Relaxed structures: TiMo2VS8

In TiMo2VS8, one S atom in 24 (site 2 of 8) was replaced by P or Se. All runs used one cell of 36 atoms, in which the atoms and the lattice relaxed.

TiMo2VS8 (P3m1), spin-polarized, relaxed in r2SCAN+D3(BJ) (our DFT code):
{"group": "P3m1", "cell": {"a": 3.206, "c": 24.372}, "sites": [["Mo", "1a", 0, 0, 0.3762], ["Mo", "1b", "1/3", "2/3", 0.125], ["S", "1a", 0, 0, 0.0617], ["S", "1a", 0, 0, 0.1881], ["S", "1a", 0, 0, 0.5648], ["S", "1a", 0, 0, 0.6853], ["S", "1b", "1/3", "2/3", 0.313], ["S", "1b", "1/3", "2/3", 0.4394], ["S", "1b", "1/3", "2/3", 0.8113], ["S", "1b", "1/3", "2/3", 0.9364], ["Ti", "1a", 0, 0, 0.8738], ["V", "1b", "1/3", "2/3", 0.6251]]}

TiMo2VS8 (P3m1), spin-polarized, relaxed in rVV10 (our DFT code):
{"group": "P3m1", "cell": {"a": 3.251, "c": 24.468}, "sites": [["Mo", "1a", 0, 0, 0.6234], ["Mo", "1b", "1/3", "2/3", 0.8752], ["S", "1a", 0, 0, 0.3142], ["S", "1a", 0, 0, 0.4355], ["S", "1a", 0, 0, 0.8114], ["S", "1a", 0, 0, 0.9392], ["S", "1b", "1/3", "2/3", 0.0635], ["S", "1b", "1/3", "2/3", 0.1894], ["S", "1b", "1/3", "2/3", 0.5595], ["S", "1b", "1/3", "2/3", 0.6873], ["Ti", "1a", 0, 0, 0.1266], ["V", "1b", "1/3", "2/3", 0.3748]]}

TiMo2VS8 (P3m1), spin-polarized, relaxed in vdW-DF2 (VASP):
{"group": "P3m1", "cell": {"a": 3.323, "c": 25.375}, "sites": [["Mo", "1a", 0, 0, 0.6237], ["Mo", "1b", "1/3", "2/3", 0.8752], ["S", "1a", 0, 0, 0.316], ["S", "1a", 0, 0, 0.4338], ["S", "1a", 0, 0, 0.8133], ["S", "1a", 0, 0, 0.9371], ["S", "1b", "1/3", "2/3", 0.0654], ["S", "1b", "1/3", "2/3", 0.187], ["S", "1b", "1/3", "2/3", 0.5618], ["S", "1b", "1/3", "2/3", 0.6856], ["Ti", "1a", 0, 0, 0.1263], ["V", "1b", "1/3", "2/3", 0.3749]]}

TiMo2VS8 (P3m1), spin-polarized, relaxed in HSE06+D3(BJ) (our DFT code):
{"group": "P3m1", "cell": {"a": 3.151, "c": 23.568}, "sites": [["Mo", "1a", 0, 0, 0.376], ["Mo", "1b", "1/3", "2/3", 0.1251], ["S", "1a", 0, 0, 0.0599], ["S", "1a", 0, 0, 0.1903], ["S", "1a", 0, 0, 0.5628], ["S", "1a", 0, 0, 0.6868], ["S", "1b", "1/3", "2/3", 0.3108], ["S", "1b", "1/3", "2/3", 0.4413], ["S", "1b", "1/3", "2/3", 0.8096], ["S", "1b", "1/3", "2/3", 0.9385], ["Ti", "1a", 0, 0, 0.874], ["V", "1b", "1/3", "2/3", 0.6248]]}

P substituting for S (site 2 of 8) in TiMo2VS8 (P3m1), 1 in 24, spin-polarized, relaxed in r2SCAN+D3(BJ) (our DFT code):
{"group": "P31m", "cell": {"a": 5.597, "c": 24.247}, "sites": [["Mo", "1a", 0, 0, 0.1244], ["Mo", "2b", "1/3", "2/3", 0.1241], ["Mo", "3c", 0, 0.3333, 0.3764], ["P", "1a", 0, 0, 0.8281], ["S", "1a", 0, 0, 0.3132], ["S", "1a", 0, 0, 0.4397], ["S", "1a", 0, 0, 0.919], ["S", "2b", "1/3", "2/3", 0.3132], ["S", "2b", "1/3", "2/3", 0.4397], ["S", "2b", "1/3", "2/3", 0.8078], ["S", "2b", "1/3", "2/3", 0.9394], ["S", "3c", 0, 0.3313, 0.6862], ["S", "3c", 0, 0.3325, 0.0609], ["S", "3c", 0, 0.3337, 0.1874], ["S", "3c", 0, 0.334, 0.5656], ["Ti", "3c", 0, 0.3775, 0.8734], ["V", "1a", 0, 0, 0.6253], ["V", "2b", "1/3", "2/3", 0.6261]]}

P substituting for S (site 2 of 8) in TiMo2VS8 (P3m1), 1 in 24, spin-polarized, relaxed in rVV10 (our DFT code):
{"group": "P31m", "cell": {"a": 5.674, "c": 24.35}, "sites": [["Mo", "1a", 0, 0, 0.1246], ["Mo", "2b", "1/3", "2/3", 0.1242], ["Mo", "3c", 0, 0.3333, 0.3769], ["P", "1a", 0, 0, 0.8268], ["S", "1a", 0, 0, 0.313], ["S", "1a", 0, 0, 0.4408], ["S", "1a", 0, 0, 0.9193], ["S", "2b", "1/3", "2/3", 0.313], ["S", "2b", "1/3", "2/3", 0.4408], ["S", "2b", "1/3", "2/3", 0.8071], ["S", "2b", "1/3", "2/3", 0.9394], ["S", "3c", 0, 0.3313, 0.6864], ["S", "3c", 0, 0.3325, 0.0604], ["S", "3c", 0, 0.3337, 0.1883], ["S", "3c", 0, 0.334, 0.565], ["Ti", "3c", 0, 0.3766, 0.8729], ["V", "1a", 0, 0, 0.6251], ["V", "2b", "1/3", "2/3", 0.6258]]}

P substituting for S (site 2 of 8) in TiMo2VS8 (P3m1), 1 in 24, spin-polarized, relaxed in vdW-DF2 (VASP):
{"group": "P31m", "cell": {"a": 5.802, "c": 25.213}, "sites": [["Mo", "1a", 0, 0, 0.1241], ["Mo", "2b", "1/3", "2/3", 0.1238], ["Mo", "3c", 0, 0.3333, 0.3765], ["P", "1a", 0, 0, 0.8294], ["S", "1a", 0, 0, 0.3145], ["S", "1a", 0, 0, 0.4386], ["S", "1a", 0, 0, 0.9187], ["S", "2b", "1/3", "2/3", 0.3145], ["S", "2b", "1/3", "2/3", 0.4386], ["S", "2b", "1/3", "2/3", 0.8095], ["S", "2b", "1/3", "2/3", 0.9372], ["S", "3c", 0, 0.3316, 0.6852], ["S", "3c", 0, 0.3325, 0.0619], ["S", "3c", 0, 0.3336, 0.186], ["S", "3c", 0, 0.3338, 0.5671], ["Ti", "3c", 0, 0.3761, 0.8731], ["V", "1a", 0, 0, 0.6256], ["V", "2b", "1/3", "2/3", 0.6263]]}

P substituting for S (site 2 of 8) in TiMo2VS8 (P3m1), 1 in 24, spin-polarized, relaxed in HSE06+D3(BJ) (our DFT code):
{"group": "P31m", "cell": {"a": 5.505, "c": 23.408}, "sites": [["Mo", "1a", 0, 0, 0.1244], ["Mo", "2b", "1/3", "2/3", 0.124], ["Mo", "3c", 0, 0.3333, 0.3765], ["P", "1a", 0, 0, 0.8257], ["S", "1a", 0, 0, 0.3111], ["S", "1a", 0, 0, 0.4418], ["S", "1a", 0, 0, 0.9205], ["S", "2b", "1/3", "2/3", 0.3112], ["S", "2b", "1/3", "2/3", 0.4418], ["S", "2b", "1/3", "2/3", 0.8056], ["S", "2b", "1/3", "2/3", 0.9414], ["S", "3c", 0, 0.329, 0.6882], ["S", "3c", 0, 0.332, 0.0588], ["S", "3c", 0, 0.3336, 0.5641], ["S", "3c", 0, 0.3339, 0.1895], ["Ti", "3c", 0, 0.3767, 0.8732], ["V", "1a", 0, 0, 0.6251], ["V", "2b", "1/3", "2/3", 0.6265]]}

Se substituting for S (site 2 of 8) in TiMo2VS8 (P3m1), 1 in 24, spin-polarized, relaxed in r2SCAN+D3(BJ) (our DFT code):
{"group": "P31m", "cell": {"a": 5.561, "c": 24.464}, "sites": [["Mo", "1a", 0, 0, 0.1256], ["Mo", "2b", "1/3", "2/3", 0.1256], ["Mo", "3c", 0, 0.3333, 0.3758], ["S", "1a", 0, 0, 0.3128], ["S", "1a", 0, 0, 0.4387], ["S", "1a", 0, 0, 0.9363], ["S", "2b", "1/3", "2/3", 0.3129], ["S", "2b", "1/3", "2/3", 0.4387], ["S", "2b", "1/3", "2/3", 0.8136], ["S", "2b", "1/3", "2/3", 0.9384], ["S", "3c", 0, 0.3331, 0.5636], ["S", "3c", 0, 0.3332, 0.0626], ["S", "3c", 0, 0.3334, 0.1885], ["S", "3c", 0, 0.3341, 0.6836], ["Se", "1a", 0, 0, 0.8066], ["Ti", "3c", 0, 0.3365, 0.8761], ["V", "1a", 0, 0, 0.6238], ["V", "2b", "1/3", "2/3", 0.6236]]}

Se substituting for S (site 2 of 8) in TiMo2VS8 (P3m1), 1 in 24, spin-polarized, relaxed in rVV10 (our DFT code):
{"group": "P31m", "cell": {"a": 5.638, "c": 24.573}, "sites": [["Mo", "1a", 0, 0, 0.1256], ["Mo", "2b", "1/3", "2/3", 0.1255], ["Mo", "3c", 0, 0.3333, 0.3761], ["S", "1a", 0, 0, 0.3126], ["S", "1a", 0, 0, 0.4397], ["S", "1a", 0, 0, 0.9364], ["S", "2b", "1/3", "2/3", 0.3126], ["S", "2b", "1/3", "2/3", 0.4397], ["S", "2b", "1/3", "2/3", 0.8131], ["S", "2b", "1/3", "2/3", 0.9388], ["S", "3c", 0, 0.3332, 0.5631], ["S", "3c", 0, 0.3332, 0.0619], ["S", "3c", 0, 0.3334, 0.1891], ["S", "3c", 0, 0.3339, 0.6839], ["Se", "1a", 0, 0, 0.8054], ["Ti", "3c", 0, 0.3367, 0.876], ["V", "1a", 0, 0, 0.6236], ["V", "2b", "1/3", "2/3", 0.6235]]}

Se substituting for S (site 2 of 8) in TiMo2VS8 (P3m1), 1 in 24, spin-polarized, relaxed in vdW-DF2 (VASP):
{"group": "P31m", "cell": {"a": 5.766, "c": 25.49}, "sites": [["Mo", "1a", 0, 0, 0.1256], ["Mo", "2b", "1/3", "2/3", 0.1255], ["Mo", "3c", 0, 0.3333, 0.3758], ["S", "1a", 0, 0, 0.3143], ["S", "1a", 0, 0, 0.4374], ["S", "1a", 0, 0, 0.9344], ["S", "2b", "1/3", "2/3", 0.3143], ["S", "2b", "1/3", "2/3", 0.4374], ["S", "2b", "1/3", "2/3", 0.8158], ["S", "2b", "1/3", "2/3", 0.9371], ["S", "3c", 0, 0.3332, 0.5647], ["S", "3c", 0, 0.3332, 0.0639], ["S", "3c", 0, 0.3334, 0.1871], ["S", "3c", 0, 0.3339, 0.6819], ["Se", "1a", 0, 0, 0.808], ["Ti", "3c", 0, 0.3371, 0.8765], ["V", "1a", 0, 0, 0.6234], ["V", "2b", "1/3", "2/3", 0.6233]]}

Se substituting for S (site 2 of 8) in TiMo2VS8 (P3m1), 1 in 24, spin-polarized, relaxed in HSE06+D3(BJ) (our DFT code):
{"group": "P31m", "cell": {"a": 5.464, "c": 23.655}, "sites": [["Mo", "1a", 0, 0, 0.1257], ["Mo", "2b", "1/3", "2/3", 0.1256], ["Mo", "3c", 0, "1/3", 0.3757], ["S", "1a", 0, 0, 0.3107], ["S", "1a", 0, 0, 0.4406], ["S", "1a", 0, 0, 0.9385], ["S", "2b", "1/3", "2/3", 0.3107], ["S", "2b", "1/3", "2/3", 0.4406], ["S", "2b", "1/3", "2/3", 0.8117], ["S", "2b", "1/3", "2/3", 0.9403], ["S", "3c", 0, 0.333, 0.5618], ["S", "3c", 0, 0.3332, 0.0607], ["S", "3c", 0, 0.3334, 0.1906], ["S", "3c", 0, 0.3347, 0.6854], ["Se", "1a", 0, 0, 0.8048], ["Ti", "3c", 0, 0.3362, 0.8762], ["V", "1a", 0, 0, 0.6239], ["V", "2b", "1/3", "2/3", 0.6235]]}
